Cu6ZnBi (Pmm2)

Cu6ZnBi was derived from Cu6GaBi (Pmm2; itself made from Ag3Sn by substitution) by replacing Ga by Zn.

VASP relaxed the cell in r2SCAN, with PBE PAW potentials (Cu, Zn, Bi_d), a 500 eV cutoff, Gaussian smearing of 0.1 eV. A copy was also relaxed with PBE (VASP) and the machine-learned potential PET-OMat-S.

Computing times, on virtual CPUs of a shared server
Method | k-points | One run
r2SCAN (VASP) | 9×6×8 | 3.7 min on 8 CPUs
PBE (VASP) | 9×6×8 | 3.8 min on 2 CPUs
PET-OMat-S | n/a | under 1 s on 1 CPU
One run is the wall time to compute the 8-atom cell from scratch, at fixed geometry with those k-points, plus any analysis of its bands, orbitals and charges, which differs between methods.

The density of states is a broadened average over interpolated bands, and can be 20% or more from the value at the Fermi level itself.

data_Cu6ZnBi
_symmetry_space_group_name_H-M 'Pmm2'
_symmetry_Int_Tables_number 25
_cell_length_a 4.218
_cell_length_b 5.596
_cell_length_c 4.706
_cell_angle_alpha 90
_cell_angle_beta 90
_cell_angle_gamma 90
loop_
_atom_site_label
_atom_site_fract_x
_atom_site_fract_y
_atom_site_fract_z
Cu1 0.5 0 0.7334
Cu2 0 0.5 0.3282
Cu3 0 0.2781 0.832
Cu4 0.5 0.2834 0.1435
Zn1 0.5 0.5 0.65
Bi1 0 0 0.3374

Formation energy (eV/atom): r2SCAN gives 0.114, PBE gives 0.089, PET-OMat-S gives 0.098
Volume per atom (Å³): r2SCAN gives 13.88, PBE gives 14.49, PET-OMat-S gives 14.36
Bulk modulus (GPa): PET-OMat-S gives 92
Density of states at E_F (states/eV per atom): r2SCAN gives 0.27, PBE gives 0.28

It has no band gap in r2SCAN, and the states at the Fermi level are mainly Cu d and Cu p.

At 0 K, PET-OMat-S finds it unstable, with imaginary vibration in a supercell of 64 atoms (down to 30i cm⁻¹). In r2SCAN it is unstable against its elements.